Crystal record: Ti4ZrV3C4 (R3m)

This crystal was built from Ti4TaV3C4 (R3m; itself made from Ti2C by substitution) by replacing Ta by Zr.

r2SCAN: meta-GGA DFT (our DFT code), gave the structure
HSE06: hybrid DFT (our DFT code), relaxed for itself

Computing times, on virtual CPUs of a shared AMD EPYC server
Method | k-points | One run
r2SCAN (our DFT code) | 7×7×7 | 90 s on 1 CPU
r2SCAN (VASP) | 7×7×7 | not given
r2SCAN+SOC (our DFT code) | 7×7×7 | 2.3 min on 2 CPUs
HSE06 (our DFT code) | 7×7×7 | 2.9 min on 8 CPUs
One run is the wall time to compute the 12-atom cell from scratch, at fixed geometry with those k-points, plus any analysis of its bands, orbitals and charges, which differs between methods.

The formation energy's elemental references include diamond-cubic C. HSE06 tends to make a metal's bands too wide and its moments too large, so a GGA is often nearer to measurement.

data_Ti4ZrV3C4
_symmetry_space_group_name_H-M 'R3m'
_symmetry_Int_Tables_number 160
_cell_length_a 6.036
_cell_length_b 6.036
_cell_length_c 14.66
_cell_angle_alpha 90
_cell_angle_beta 90
_cell_angle_gamma 120
loop_
_atom_site_label
_atom_site_fract_x
_atom_site_fract_y
_atom_site_fract_z
C1 0.3347 0.1674 0.2868
C2 0 0 0.1288
Ti1 0.3193 0.1597 0.0375
Ti2 0 0 0.8706
V1 0.153 0.306 0.2132
Zr1 0 0 0.3879

Property | r2SCAN | HSE06
Formation energy (eV/atom) | −0.633 | −0.636
Volume per atom (Å³) | 12.85 | 12.60

It has no band gap in r2SCAN, and the states at the Fermi level are mainly V d and Ti d. It has none in HSE06 either. The tight-binding model GFN1-xTB disagrees on the volume per atom, giving 11.66 Å³.

At 0 K, PBEsol in our DFT code finds no imaginary vibration in a supercell of 96 atoms.